Relaxed structures: Mg6ZnGa

In Mg6ZnGa, one Ga atom in 5 was replaced by Li or Tl. All runs used one cell of 40 atoms, in which the atoms and the lattice relaxed.

Mg6ZnGa (I4/mmm), relaxed in r2SCAN (doubtful: the k-mesh, or the interpolation on it, may be too coarse):
{"group": "I4/mmm", "cell": {"a": 4.564, "c": 15.676}, "sites": [["Ga", "2b", 0, 0, 0.5], ["Mg", "4e", 0, 0, 0.2494], ["Mg", "8g", 0, 0.5, 0.1094], ["Zn", "2a", 0, 0, 0]]}

Mg6ZnGa (I4/mmm), relaxed in PBEsol (doubtful: the k-mesh, or the interpolation on it, may be too coarse):
{"group": "I4/mmm", "cell": {"a": 4.553, "c": 15.706}, "sites": [["Ga", "2b", 0, 0, 0.5], ["Mg", "4e", 0, 0, 0.2495], ["Mg", "8g", 0, 0.5, 0.1098], ["Zn", "2a", 0, 0, 0]]}

Mg6ZnGa (I4/mmm), relaxed in HSE06 (doubtful: the k-mesh, or the interpolation on it, may be too coarse):
{"group": "I4/mmm", "cell": {"a": 4.605, "c": 15.768}, "sites": [["Ga", "2b", 0, 0, 0.5], ["Mg", "4e", 0, 0, 0.2494], ["Mg", "8g", 0, 0.5, 0.1106], ["Zn", "2a", 0, 0, 0]]}

Li substituting for Ga in Mg6ZnGa (I4/mmm), 1 in 5, relaxed in r2SCAN (doubtful: the k-mesh, or the interpolation on it, may be too coarse):
{"group": "I4/m", "cell": {"a": 10.173, "c": 15.776}, "sites": [["Ga", "8h", 0.096, 0.2975, 0.5], ["Li", "2a", 0, 0, 0], ["Mg", "4e", 0, 0, 0.2465], ["Mg", "8g", 0, 0.5, 0.108], ["Mg", "16i", 0.1002, 0.3012, 0.2487], ["Mg", "16i", 0.1004, 0.7967, 0.1094], ["Mg", "16i", 0.1007, 0.8013, 0.3891], ["Zn", "2b", 0, 0, 0.5], ["Zn", "8h", 0.101, 0.295, 0]]}

Li substituting for Ga in Mg6ZnGa (I4/mmm), 1 in 5, relaxed in PBEsol (doubtful: the k-mesh, or the interpolation on it, may be too coarse):
{"group": "I4/m", "cell": {"a": 10.152, "c": 15.783}, "sites": [["Ga", "8h", 0.0958, 0.7026, 0], ["Li", "2b", 0, 0, 0.5], ["Mg", "4e", 0, 0, 0.2536], ["Mg", "8g", 0, 0.5, 0.1084], ["Mg", "16i", 0.1002, 0.6987, 0.2511], ["Mg", "16i", 0.1003, 0.2033, 0.3905], ["Mg", "16i", 0.1008, 0.1986, 0.1113], ["Zn", "2a", 0, 0, 0], ["Zn", "8h", 0.1015, 0.7041, 0.5]]}

Li substituting for Ga in Mg6ZnGa (I4/mmm), 1 in 5, relaxed in HSE06 (doubtful: the k-mesh, or the interpolation on it, may be too coarse):
{"group": "I4/m", "cell": {"a": 10.217, "c": 15.998}, "sites": [["Ga", "8h", 0.0933, 0.2966, 0.5], ["Li", "2a", 0, 0, 0], ["Mg", "4e", 0, 0, 0.245], ["Mg", "8g", 0, 0.5, 0.1099], ["Mg", "16i", 0.1003, 0.3013, 0.2484], ["Mg", "16i", 0.1005, 0.7957, 0.1097], ["Mg", "16i", 0.1011, 0.8028, 0.3868], ["Zn", "2b", 0, 0, 0.5], ["Zn", "8h", 0.1028, 0.2978, 0]]}

Tl substituting for Ga in Mg6ZnGa (I4/mmm), 1 in 5, relaxed in r2SCAN (doubtful: the k-mesh, or the interpolation on it, may be too coarse):
{"group": "C2/m", "cell": {"a": 14.522, "b": 15.688, "c": 10.269, "beta": 134.99}, "sites": [["Ga", "4i", 0.0955, 0.5, 0.3929], ["Ga", "4i", 0.2026, 0, 0.7981], ["Mg", "4g", 0, 0.2469, 0], ["Mg", "4h", 0, 0.1095, 0.5], ["Mg", "4h", 0, 0.3905, 0.5], ["Mg", "8j", 0.0992, 0.2482, 0.3992], ["Mg", "8j", 0.0997, 0.3889, 0.9021], ["Mg", "8j", 0.1035, 0.1104, 0.8958], ["Mg", "8j", 0.1977, 0.3889, 0.2974], ["Mg", "8j", 0.2, 0.2518, 0.7992], ["Mg", "8j", 0.2077, 0.1104, 0.3112], ["Tl", "2a", 0, 0, 0], ["Zn", "2b", 0, 0.5, 0], ["Zn", "4i", 0.1039, 0, 0.4087], ["Zn", "4i", 0.1952, 0.5, 0.7991]]}

Tl substituting for Ga in Mg6ZnGa (I4/mmm), 1 in 5, relaxed in PBEsol (doubtful: the k-mesh, or the interpolation on it, may be too coarse):
{"group": "C2/m", "cell": {"a": 14.482, "b": 15.734, "c": 10.241, "beta": 135.0}, "sites": [["Ga", "4i", 0.0953, 0.5, 0.3924], ["Ga", "4i", 0.2029, 0, 0.7982], ["Mg", "4g", 0, 0.2467, 0], ["Mg", "4h", 0, 0.1098, 0.5], ["Mg", "4h", 0, 0.3902, 0.5], ["Mg", "8j", 0.0991, 0.2482, 0.3991], ["Mg", "8j", 0.0997, 0.3884, 0.9021], ["Mg", "8j", 0.1036, 0.1108, 0.8958], ["Mg", "8j", 0.1976, 0.3884, 0.2973], ["Mg", "8j", 0.2, 0.2518, 0.7991], ["Mg", "8j", 0.2079, 0.1108, 0.3115], ["Tl", "2a", 0, 0, 0], ["Zn", "2b", 0, 0.5, 0], ["Zn", "4i", 0.104, 0, 0.4087], ["Zn", "4i", 0.1953, 0.5, 0.7993]]}

Tl substituting for Ga in Mg6ZnGa (I4/mmm), 1 in 5, relaxed in HSE06 (doubtful: the k-mesh, or the interpolation on it, may be too coarse):
{"group": "C2/m", "cell": {"a": 14.643, "b": 15.8, "c": 10.355, "beta": 134.99}, "sites": [["Ga", "4i", 0.0948, 0, 0.8914], ["Ga", "4i", 0.2034, 0.5, 0.2982], ["Mg", "4g", 0, 0.1106, 0], ["Mg", "4g", 0, 0.3894, 0], ["Mg", "4h", 0, 0.2539, 0.5], ["Mg", "8j", 0.0992, 0.2522, 0.8993], ["Mg", "8j", 0.0996, 0.1129, 0.4024], ["Mg", "8j", 0.1035, 0.3887, 0.3951], ["Mg", "8j", 0.1972, 0.1129, 0.7968], ["Mg", "8j", 0.1999, 0.2478, 0.299], ["Mg", "8j", 0.2084, 0.3887, 0.8119], ["Tl", "2d", 0, 0.5, 0.5], ["Zn", "2c", 0, 0, 0.5], ["Zn", "4i", 0.1048, 0.5, 0.9099], ["Zn", "4i", 0.1949, 0, 0.2997]]}
